Cubic TbZn2In from first principles

TbZn2In was built from TbAg2Ga (Fm-3m; itself made from TbAg2Al by substitution) by replacing Ag by Zn, then replacing Ga by In.

We optimised the atoms and lattice with plane-wave PBEsol in VASP, keeping the symmetry. We then ran r2SCAN (VASP) and all-electron PBE (FLEUR) on the result. For comparison we relaxed it with the machine-learned potential PET-OMat-S.

Computing times, on virtual CPUs of a shared server
Method | k-points | One run
PBEsol (VASP) | 9×9×9 | not given
PBE (FLEUR) | 9×9×9 | 6.8 min on 1 CPU
r2SCAN (VASP) | 9×9×9 | not given
PET-OMat-S | n/a | under 1 s on 1 CPU
One run is the wall time to compute the 4-atom cell from scratch, at fixed geometry with those k-points, plus any analysis of its bands, orbitals and charges, which differs between methods.

The density of states is a broadened average over interpolated bands, and can be 20% or more from the value at the Fermi level itself. PBEsol: Without U the 4f levels lie too near the Fermi level. r2SCAN: Without U the 4f levels lie too near the Fermi level. PBE: The open 4f shell is treated as ordinary bands, which puts it at or too near the Fermi level, so gaps aren't realistic. The Fermi velocity is from interpolated bands, which at times puts it 10 to 20% too low. The spins were started parallel, and another order may lie lower.

data_TbZn2In
_symmetry_space_group_name_H-M 'Fm-3m'
_symmetry_Int_Tables_number 225
_cell_length_a 6.756
_cell_length_b 6.756
_cell_length_c 6.756
_cell_angle_alpha 90
_cell_angle_beta 90
_cell_angle_gamma 90
loop_
_atom_site_label
_atom_site_fract_x
_atom_site_fract_y
_atom_site_fract_z
In1 0 0 0.5
Zn1 0.25 0.25 0.25
Tb1 0 0 0

Property | Method and value
Formation energy (eV/atom) | PBEsol gives −0.341, PET-OMat-S gives −0.336
Spin moment per atom (μB) | PBEsol gives 1.43, r2SCAN gives 1.46, PBE gives 1.44
Volume per atom (Å³) | PBEsol gives 19.27, PET-OMat-S gives 20.65
Bulk modulus (GPa) | PET-OMat-S gives 66
Density of states at E_F (states/eV per atom) | PBEsol gives 1.98, r2SCAN gives 0.51, PBE gives 2.48
Mean Fermi velocity (10⁵ m/s) | PBEsol gives 1.3, r2SCAN gives 3.3, PBE gives 1.0

It has no band gap in PBEsol, and the states at the Fermi level are mainly Tb f.

At 0 K, PET-OMat-S finds no imaginary vibration in a supercell of 32 atoms.